Relaxed structures: Hf3Zr3CN3

One point defect at a time was put into Hf3Zr3CN3: N vacancy (site 1 of 3); Zr-on-Hf antisite (next to 3 C and 3 N). The perfect cell has 30 atoms. Its lattice was held, and the atoms relaxed.

Hf3Zr3CN3 (Cm), relaxed in r2SCAN:
{"group": "Cm", "cell": {"a": 5.636, "b": 3.254, "c": 15.849, "beta": 96.81}, "sites": [["C", "2a", 0.1945, 0.5, 0.083], ["Hf", "2a", 0.1112, 0.5, 0.8334], ["Hf", "2a", 0.3882, 0, 0.1645], ["Hf", "2a", 0.5, 0.5, 0.9997], ["N", "2a", 0.1945, 0, 0.5838], ["N", "2a", 0.3046, 0, 0.9139], ["N", "2a", 0.306, 0.5, 0.4183], ["Zr", "2a", 0.0003, 0.5, 0.501], ["Zr", "2a", 0.1112, 0, 0.3336], ["Zr", "2a", 0.3894, 0.5, 0.6688]]}

Hf3Zr3CN3 (Cm), relaxed in PBEsol:
{"group": "Cm", "cell": {"a": 5.604, "b": 3.235, "c": 15.69, "beta": 96.84}, "sites": [["C", "2a", 0.1946, 0.5, 0.084], ["Hf", "2a", 0.1113, 0.5, 0.8342], ["Hf", "2a", 0.3879, 0, 0.1639], ["Hf", "2a", 0.4995, 0.5, 0.999], ["N", "2a", 0.1954, 0, 0.5858], ["N", "2a", 0.3042, 0, 0.9131], ["N", "2a", 0.3056, 0.5, 0.4164], ["Zr", "2a", 0.0005, 0.5, 0.501], ["Zr", "2a", 0.1121, 0, 0.3355], ["Zr", "2a", 0.389, 0.5, 0.6669]]}

A neutral N vacancy (site 1 of 3) in Hf3Zr3CN3 (Cm), 30-atom cell, relaxed in r2SCAN:
29
Lattice="0 -5.6361 0 -4.881 2.818 0 1.627 -0.9393 -15.7374" pbc="T T T"
Hf -3.252 1.878 -15.736
N -1.624 -2.818 -14.376
N -3.253 -0.003 -14.376
N 0 0 -14.375
Hf -3.254 -1.876 -13.131
Hf -0.002 -1.88 -13.131
Hf -1.624 0.938 -13.131
Zr -0.002 -3.757 -10.523
Zr -1.628 -0.938 -10.523
Zr -3.255 1.879 -10.458
N -1.614 -2.81 -9.202
N -3.254 -0.015 -9.202
N -0.015 0.009 -9.2
Zr -0.069 -1.918 -7.905
Zr -3.254 -1.799 -7.905
Zr -1.559 0.9 -7.905
N -0.001 -3.758 -6.564
N -1.627 -0.938 -6.564
Zr -1.592 -2.797 -5.243
Zr -3.255 -0.041 -5.243
Zr -0.036 0.021 -5.24
Hf -3.253 -1.877 -2.59
Hf -0.001 -1.881 -2.59
Hf -1.625 0.938 -2.59
C 0.001 -3.758 -1.308
C -1.626 -0.939 -1.308
C -3.254 1.879 -1.315
Hf -1.627 -2.819 -0.002
Hf -3.253 0 -0.002

A neutral N vacancy (site 1 of 3) in Hf3Zr3CN3 (Cm), 30-atom cell, relaxed in PBEsol:
29
Lattice="0 -5.6037 0 -4.8529 2.8018 0 1.6176 -0.9339 -15.5781" pbc="T T T"
Hf 0 -3.736 -15.574
Hf -1.617 -0.934 -15.574
Hf -3.234 1.867 -15.569
N -1.616 -2.801 -14.225
N -3.235 -0.001 -14.225
N 0 0 -14.224
Hf -3.235 -1.863 -13.009
Hf -0.004 -1.87 -13.009
Hf -1.614 0.932 -13.009
Zr -0.001 -3.736 -10.402
Zr -1.618 -0.933 -10.402
Zr -3.235 1.868 -10.329
N -1.605 -2.794 -9.119
N -3.236 -0.015 -9.119
N -0.014 0.008 -9.118
Zr -0.068 -1.907 -7.82
Zr -3.236 -1.789 -7.82
Zr -1.55 0.895 -7.82
N 0 -3.736 -6.471
N -1.618 -0.934 -6.471
Zr -1.589 -2.785 -5.202
Zr -3.236 -0.033 -5.202
Zr -0.03 0.017 -5.199
Hf -3.235 -1.867 -2.563
Hf -0.001 -1.869 -2.563
Hf -1.616 0.933 -2.563
C 0.001 -3.736 -1.314
C -1.617 -0.934 -1.314
C -3.235 1.868 -1.321

A neutral Zr-on-Hf antisite (next to 3 C and 3 N) in Hf3Zr3CN3 (Cm), 30-atom cell, relaxed in r2SCAN:
30
Lattice="0 -5.6361 0 -4.881 2.818 0 1.627 -0.9393 -15.7374" pbc="T T T"
Hf 0 -3.757 -15.733
Hf -1.627 -0.939 -15.733
Zr -3.254 1.879 -15.727
N -1.608 -2.807 -14.368
N -3.254 -0.022 -14.368
N -0.019 0.011 -14.368
Hf -3.254 -1.883 -13.113
Hf 0.004 -1.876 -13.113
Hf -1.631 0.942 -13.113
Zr 0.001 -3.758 -10.521
Zr -1.626 -0.94 -10.521
Zr -3.253 1.878 -10.519
N -1.627 -2.818 -9.187
N -3.254 0 -9.187
N 0 0 -9.187
Zr -3.254 -1.878 -7.885
Zr 0 -1.879 -7.885
Zr -1.627 0.939 -7.885
N 0 -3.757 -6.584
N -1.627 -0.939 -6.584
N -3.254 1.879 -6.584
Zr -1.628 -2.817 -5.254
Zr -3.255 0.001 -5.254
Zr -0.001 0.001 -5.254
Hf -3.257 -1.88 -2.593
Hf 0 -1.876 -2.593
Hf -1.624 0.938 -2.593
C 0 -3.745 -1.321
C -1.638 -0.945 -1.321
C -3.244 1.873 -1.321

A neutral Zr-on-Hf antisite (next to 3 C and 3 N) in Hf3Zr3CN3 (Cm), 30-atom cell, relaxed in PBEsol:
30
Lattice="0 -5.6037 0 -4.8529 2.8018 0 1.6176 -0.9339 -15.5781" pbc="T T T"
Hf 0.001 -3.736 -15.564
Hf -1.617 -0.934 -15.564
Zr -3.235 1.868 -15.557
N -1.6 -2.792 -14.21
N -3.235 -0.02 -14.21
N -0.016 0.009 -14.21
Hf -3.234 -1.874 -12.993
Hf 0.006 -1.865 -12.993
Hf -1.622 0.937 -12.993
Zr 0 -3.736 -10.386
Zr -1.618 -0.934 -10.386
Zr -3.235 1.868 -10.384
N -1.618 -2.801 -9.125
N -3.236 0 -9.125
N -0.001 0.001 -9.125
Zr -3.236 -1.867 -7.805
Zr -0.001 -1.868 -7.805
Zr -1.618 0.934 -7.805
N -0.001 -3.735 -6.488
N -1.619 -0.934 -6.488
N -3.236 1.868 -6.488
Zr -1.619 -2.801 -5.23
Zr -3.236 0.001 -5.23
Zr -0.001 0.001 -5.23
Hf -3.238 -1.87 -2.559
Hf 0.001 -1.865 -2.559
Hf -1.614 0.932 -2.559
C 0.001 -3.726 -1.322
C -1.626 -0.94 -1.322
C -3.226 1.862 -1.322
